Relaxed structures: PtPdAu2

One point defect at a time was put into PtPdAu2: Pt-on-Au antisite (next to 6 Au, 4 Pd and 2 Pt); Au vacancy (next to 6 Au, 2 Pd and 4 Pt). The perfect cell has 32 atoms. Its lattice was held, and the atoms relaxed.

A neutral Pt-on-Au antisite (next to 6 Au, 4 Pd and 2 Pt) in PtPdAu2 (P2/m), 32-atom cell, relaxed in PBE (VASP):
{"group": "C2/m", "cell": {"a": 11.437, "b": 11.464, "c": 8.105, "beta": 90.06}, "sites": [["Au", "2b", 0, 0.5, 0], ["Au", "4f", 0.25, 0.25, 0.5], ["Au", "4g", 0, 0.2488, 0], ["Au", "4i", 0.25, 0.5, 0.4998], ["Au", "8j", 0.1242, 0.1247, 0.7505], ["Au", "8j", 0.1251, 0.3751, 0.7504], ["Pd", "8j", 0.1243, 0.1242, 0.2491], ["Pd", "8j", 0.1253, 0.375, 0.2493], ["Pt", "2a", 0, 0, 0], ["Pt", "2c", 0, 0, 0.5], ["Pt", "2d", 0, 0.5, 0.5], ["Pt", "4e", 0.25, 0.25, 0], ["Pt", "4h", 0, 0.2503, 0.5], ["Pt", "4i", 0.2468, 0, 0.0007]]}

A neutral Au vacancy (next to 6 Au, 2 Pd and 4 Pt) in PtPdAu2 (P2/m), 32-atom cell, relaxed in PBE (VASP):
{"group": "C2/m", "cell": {"a": 11.437, "b": 11.464, "c": 8.105, "beta": 90.06}, "sites": [["Au", "2b", 0, 0.5, 0], ["Au", "4f", 0.25, 0.25, 0.5], ["Au", "4g", 0, 0.2418, 0], ["Au", "4i", 0.25, 0.5, 0.4977], ["Au", "8j", 0.1214, 0.1215, 0.7564], ["Au", "8j", 0.1241, 0.3738, 0.7509], ["Pd", "2c", 0, 0, 0.5], ["Pd", "2d", 0, 0.5, 0.5], ["Pd", "4e", 0.25, 0.25, 0], ["Pd", "4h", 0, 0.2488, 0.5], ["Pd", "4i", 0.2464, 0, 0.0026], ["Pt", "8j", 0.125, 0.1222, 0.2481], ["Pt", "8j", 0.1259, 0.3741, 0.2478]]}
